Relaxed structures: WPt2

Biaxial strain was applied to WPt2 in the (001) plane. Positive strain is tensile. The atoms and the rest of the lattice relaxed, so that the only stress is the imposed one.

WPt2 (Immm), relaxed in r2SCAN+D3(BJ)-ATM (our DFT code):
{"group": "Immm", "cell": {"a": 2.767, "b": 3.953, "c": 8.288}, "sites": [["Pt", "4i", 0, 0, 0.3368], ["W", "2a", 0, 0, 0]]}

WPt2 (Immm), relaxed in OFR2 (VASP):
{"group": "Immm", "cell": {"a": 2.763, "b": 3.947, "c": 8.274}, "sites": [["Pt", "4i", 0, 0, 0.3367], ["W", "2a", 0, 0, 0]]}

WPt2 (Immm), relaxed in HSE12 (our DFT code):
{"group": "Immm", "cell": {"a": 2.764, "b": 3.94, "c": 8.242}, "sites": [["Pt", "4i", 0, 0, 0.3368], ["W", "2a", 0, 0, 0]]}

WPt2 (Immm), +1% biaxial strain in the (001) plane, relaxed in r2SCAN (our DFT code):
{"group": "Immm", "cell": {"a": 2.799, "b": 3.997, "c": 8.242}, "sites": [["Pt", "4i", 0, 0, 0.3363], ["W", "2a", 0, 0, 0]]}

WPt2 (Immm), +1% biaxial strain in the (001) plane, relaxed in PBEsol (our DFT code):
{"group": "Immm", "cell": {"a": 2.786, "b": 3.98, "c": 8.207}, "sites": [["Pt", "4i", 0, 0, 0.3362], ["W", "2a", 0, 0, 0]]}

WPt2 (Immm), +1% biaxial strain in the (001) plane, relaxed in r2SCAN+D3(BJ)-ATM (our DFT code):
{"group": "Immm", "cell": {"a": 2.794, "b": 3.993, "c": 8.232}, "sites": [["Pt", "4i", 0, 0, 0.3363], ["W", "2a", 0, 0, 0]]}

WPt2 (Immm), +1% biaxial strain in the (001) plane, relaxed in OFR2 (VASP):
{"group": "Immm", "cell": {"a": 2.791, "b": 3.986, "c": 8.218}, "sites": [["Pt", "4i", 0, 0, 0.3362], ["W", "2a", 0, 0, 0]]}

WPt2 (Immm), +1% biaxial strain in the (001) plane, relaxed in HSE06 (our DFT code):
{"group": "Immm", "cell": {"a": 2.794, "b": 3.985, "c": 8.203}, "sites": [["Pt", "4i", 0, 0, 0.3362], ["W", "2a", 0, 0, 0]]}

WPt2 (Immm), +1% biaxial strain in the (001) plane, relaxed in HSE12 (our DFT code):
{"group": "Immm", "cell": {"a": 2.792, "b": 3.979, "c": 8.19}, "sites": [["Pt", "4i", 0, 0, 0.3361], ["W", "2a", 0, 0, 0]]}

WPt2 (Immm), +2% biaxial strain in the (001) plane, relaxed in r2SCAN (our DFT code):
{"group": "Immm", "cell": {"a": 2.826, "b": 4.037, "c": 8.192}, "sites": [["Pt", "4i", 0, 0, 0.3357], ["W", "2a", 0, 0, 0]]}

WPt2 (Immm), +2% biaxial strain in the (001) plane, relaxed in PBEsol (our DFT code):
{"group": "Immm", "cell": {"a": 2.814, "b": 4.019, "c": 8.159}, "sites": [["Pt", "4i", 0, 0, 0.3357], ["W", "2a", 0, 0, 0]]}

WPt2 (Immm), +2% biaxial strain in the (001) plane, relaxed in r2SCAN+D3(BJ)-ATM (our DFT code):
{"group": "Immm", "cell": {"a": 2.822, "b": 4.033, "c": 8.181}, "sites": [["Pt", "4i", 0, 0, 0.3357], ["W", "2a", 0, 0, 0]]}

WPt2 (Immm), +2% biaxial strain in the (001) plane, relaxed in OFR2 (VASP):
{"group": "Immm", "cell": {"a": 2.819, "b": 4.025, "c": 8.167}, "sites": [["Pt", "4i", 0, 0, 0.3357], ["W", "2a", 0, 0, 0]]}

WPt2 (Immm), +2% biaxial strain in the (001) plane, relaxed in HSE06 (our DFT code):
{"group": "Immm", "cell": {"a": 2.821, "b": 4.024, "c": 8.156}, "sites": [["Pt", "4i", 0, 0, 0.3355], ["W", "2a", 0, 0, 0]]}

WPt2 (Immm), +2% biaxial strain in the (001) plane, relaxed in HSE12 (our DFT code):
{"group": "Immm", "cell": {"a": 2.82, "b": 4.019, "c": 8.143}, "sites": [["Pt", "4i", 0, 0, 0.3354], ["W", "2a", 0, 0, 0]]}

WPt2 (Immm), +3% biaxial strain in the (001) plane, relaxed in r2SCAN (our DFT code):
{"group": "Immm", "cell": {"a": 2.854, "b": 4.076, "c": 8.144}, "sites": [["Pt", "4i", 0, 0, 0.3351], ["W", "2a", 0, 0, 0]]}

WPt2 (Immm), +3% biaxial strain in the (001) plane, relaxed in PBEsol (our DFT code):
{"group": "Immm", "cell": {"a": 2.841, "b": 4.058, "c": 8.113}, "sites": [["Pt", "4i", 0, 0, 0.3352], ["W", "2a", 0, 0, 0]]}

WPt2 (Immm), +3% biaxial strain in the (001) plane, relaxed in r2SCAN+D3(BJ)-ATM (our DFT code):
{"group": "Immm", "cell": {"a": 2.85, "b": 4.072, "c": 8.134}, "sites": [["Pt", "4i", 0, 0, 0.3351], ["W", "2a", 0, 0, 0]]}

WPt2 (Immm), +3% biaxial strain in the (001) plane, relaxed in OFR2 (VASP):
{"group": "Immm", "cell": {"a": 2.846, "b": 4.065, "c": 8.12}, "sites": [["Pt", "4i", 0, 0, 0.3352], ["W", "2a", 0, 0, 0]]}

WPt2 (Immm), +3% biaxial strain in the (001) plane, relaxed in HSE06 (our DFT code):
{"group": "Immm", "cell": {"a": 2.849, "b": 4.064, "c": 8.112}, "sites": [["Pt", "4i", 0, 0, 0.3348], ["W", "2a", 0, 0, 0]]}

WPt2 (Immm), +3% biaxial strain in the (001) plane, relaxed in HSE12 (our DFT code):
{"group": "Immm", "cell": {"a": 2.847, "b": 4.058, "c": 8.1}, "sites": [["Pt", "4i", 0, 0, 0.3347], ["W", "2a", 0, 0, 0]]}

WPt2 (Immm), +3% biaxial strain in the (001) plane, other dimensions held, relaxed in r2SCAN (our DFT code):
{"group": "Immm", "cell": {"a": 2.854, "b": 4.076, "c": 8.298}, "sites": [["Pt", "4i", 0, 0, 0.3361], ["W", "2a", 0, 0, 0]]}

WPt2 (Immm), +3% biaxial strain in the (001) plane, other dimensions held, relaxed in PBEsol (our DFT code):
{"group": "Immm", "cell": {"a": 2.841, "b": 4.058, "c": 8.261}, "sites": [["Pt", "4i", 0, 0, 0.3361], ["W", "2a", 0, 0, 0]]}

WPt2 (Immm), +3% biaxial strain in the (001) plane, other dimensions held, relaxed in r2SCAN+D3(BJ)-ATM (our DFT code):
{"group": "Immm", "cell": {"a": 2.85, "b": 4.072, "c": 8.288}, "sites": [["Pt", "4i", 0, 0, 0.3361], ["W", "2a", 0, 0, 0]]}

WPt2 (Immm), +3% biaxial strain in the (001) plane, other dimensions held, relaxed in OFR2 (VASP):
{"group": "Immm", "cell": {"a": 2.846, "b": 4.065, "c": 8.274}, "sites": [["Pt", "4i", 0, 0, 0.3361], ["W", "2a", 0, 0, 0]]}

WPt2 (Immm), +3% biaxial strain in the (001) plane, other dimensions held, relaxed in HSE06 (our DFT code):
{"group": "Immm", "cell": {"a": 2.849, "b": 4.064, "c": 8.256}, "sites": [["Pt", "4i", 0, 0, 0.3358], ["W", "2a", 0, 0, 0]]}

WPt2 (Immm), +3% biaxial strain in the (001) plane, other dimensions held, relaxed in HSE12 (our DFT code):
{"group": "Immm", "cell": {"a": 2.847, "b": 4.058, "c": 8.242}, "sites": [["Pt", "4i", 0, 0, 0.3357], ["W", "2a", 0, 0, 0]]}
